Relaxed structures: AuCuSn2

A uniaxial stress strained AuCuSn2 along [1-100]. Positive strain is tensile. Indices refer to the conventional cell of the ordered crystal (P-31m). On the hexagonal axes of the simpler crystal in which Cu and Au aren't told apart, [1-100] is of the type <11-20>. The atoms and the rest of the lattice relaxed, so that the only stress is the imposed one.

AuCuSn2 (P-31m), relaxed in r2SCAN+D3(BJ) (GPAW):
{"group": "P-31m", "cell": {"a": 7.353, "c": 5.269}, "sites": [["Au", "1b", 0, 0, 0.5], ["Au", "2c", "1/3", "2/3", 0], ["Cu", "1a", 0, 0, 0], ["Cu", "2d", "1/3", "2/3", 0.5], ["Sn", "6k", 0, 0.3374, 0.2608]]}

AuCuSn2 (P-31m), relaxed in PBE+D3(BJ) (CP2K):
{"group": "P-31m", "cell": {"a": 7.439, "c": 5.287}, "sites": [["Au", "1b", 0, 0, 0.5], ["Au", "2c", "1/3", "2/3", 0], ["Cu", "1a", 0, 0, 0], ["Cu", "2d", "1/3", "2/3", 0.5], ["Sn", "6k", 0, 0.3362, 0.2584]]}

AuCuSn2 (P-31m), -1.2% uniaxial strain along [1-100], relaxed in PBEsol (VASP):
{"group": "C2/m", "cell": {"a": 7.418, "b": 12.594, "c": 5.247, "beta": 90.18}, "sites": [["Au", "2c", 0, 0, 0.5], ["Au", "4g", 0, 0.332, 0], ["Cu", "2a", 0, 0, 0], ["Cu", "4h", 0, 0.3348, 0.5], ["Sn", "4i", 0.1668, 0.5, 0.7446], ["Sn", "8j", 0.1715, 0.1685, 0.7386]]}

AuCuSn2 (P-31m), -1.2% uniaxial strain along [1-100], relaxed in PBE+D3(BJ) (CP2K):
{"group": "C2/m", "cell": {"a": 7.497, "b": 12.727, "c": 5.294, "beta": 90.16}, "sites": [["Au", "2c", 0, 0, 0.5], ["Au", "4g", 0, 0.3322, 0], ["Cu", "2a", 0, 0, 0], ["Cu", "4h", 0, 0.3344, 0.5], ["Sn", "4i", 0.1669, 0.5, 0.7447], ["Sn", "8j", 0.1712, 0.1682, 0.7398]]}

AuCuSn2 (P-31m), +1.2% uniaxial strain along [1-100], relaxed in PBEsol (VASP):
{"group": "C2/m", "cell": {"a": 7.3, "b": 12.9, "c": 5.234, "beta": 90.19}, "sites": [["Au", "2c", 0, 0, 0.5], ["Au", "4g", 0, 0.3345, 0], ["Cu", "2a", 0, 0, 0], ["Cu", "4h", 0, 0.332, 0.5], ["Sn", "4i", 0.1597, 0.5, 0.263], ["Sn", "8j", 0.1651, 0.1682, 0.2573]]}

AuCuSn2 (P-31m), +1.2% uniaxial strain along [1-100], relaxed in PBE+D3(BJ) (CP2K):
{"group": "C2/m", "cell": {"a": 7.382, "b": 13.037, "c": 5.28, "beta": 90.17}, "sites": [["Au", "2c", 0, 0, 0.5], ["Au", "4g", 0, 0.3345, 0], ["Cu", "2a", 0, 0, 0], ["Cu", "4h", 0, 0.3319, 0.5], ["Sn", "4i", 0.1603, 0.5, 0.2621], ["Sn", "8j", 0.1651, 0.168, 0.2566]]}

AuCuSn2 (P-31m), +2.4% uniaxial strain along [1-100], relaxed in PBEsol (VASP):
{"group": "C2/m", "cell": {"a": 7.239, "b": 13.053, "c": 5.227, "beta": 90.34}, "sites": [["Au", "2c", 0, 0, 0.5], ["Au", "4g", 0, 0.3357, 0], ["Cu", "2a", 0, 0, 0], ["Cu", "4h", 0, 0.3306, 0.5], ["Sn", "4i", 0.156, 0.5, 0.2667], ["Sn", "8j", 0.1617, 0.1681, 0.2557]]}

AuCuSn2 (P-31m), +2.4% uniaxial strain along [1-100], relaxed in r2SCAN+D3(BJ) (GPAW):
{"group": "C2/m", "cell": {"a": 7.226, "b": 13.042, "c": 5.257, "beta": 90.4}, "sites": [["Au", "2c", 0, 0, 0.5], ["Au", "4g", 0, 0.3364, 0], ["Cu", "2a", 0, 0, 0], ["Cu", "4h", 0, 0.3298, 0.5], ["Sn", "4i", 0.1544, 0.5, 0.2702], ["Sn", "8j", 0.1611, 0.1683, 0.2556]]}

AuCuSn2 (P-31m), +2.4% uniaxial strain along [1-100], relaxed in PBE+D3(BJ) (CP2K):
{"group": "C2/m", "cell": {"a": 7.321, "b": 13.191, "c": 5.274, "beta": 90.32}, "sites": [["Au", "2c", 0, 0, 0.5], ["Au", "4g", 0, 0.3357, 0], ["Cu", "2a", 0, 0, 0], ["Cu", "4h", 0, 0.3306, 0.5], ["Sn", "4i", 0.1567, 0.5, 0.2657], ["Sn", "8j", 0.1617, 0.1679, 0.255]]}

AuCuSn2 (P-31m), +2.4% uniaxial strain along [1-100], other dimensions held, relaxed in PBEsol (VASP):
{"group": "C2/m", "cell": {"a": 7.36, "b": 13.053, "c": 5.241, "beta": 90.0}, "sites": [["Au", "2c", 0, 0, 0.5], ["Au", "4g", 0, 0.3347, 0], ["Cu", "2a", 0, 0, 0], ["Cu", "4h", 0, 0.332, 0.5], ["Sn", "4i", 0.1595, 0.5, 0.2627], ["Sn", "8j", 0.1646, 0.1682, 0.257]]}

AuCuSn2 (P-31m), +2.4% uniaxial strain along [1-100], other dimensions held, relaxed in PBE+D3(BJ) (CP2K):
{"group": "C2/m", "cell": {"a": 7.437, "b": 13.191, "c": 5.288, "beta": 90.0}, "sites": [["Au", "2c", 0, 0, 0.5], ["Au", "4g", 0, 0.3347, 0], ["Cu", "2a", 0, 0, 0], ["Cu", "4h", 0, 0.3317, 0.5], ["Sn", "4i", 0.1599, 0.5, 0.2621], ["Sn", "8j", 0.1643, 0.168, 0.256]]}
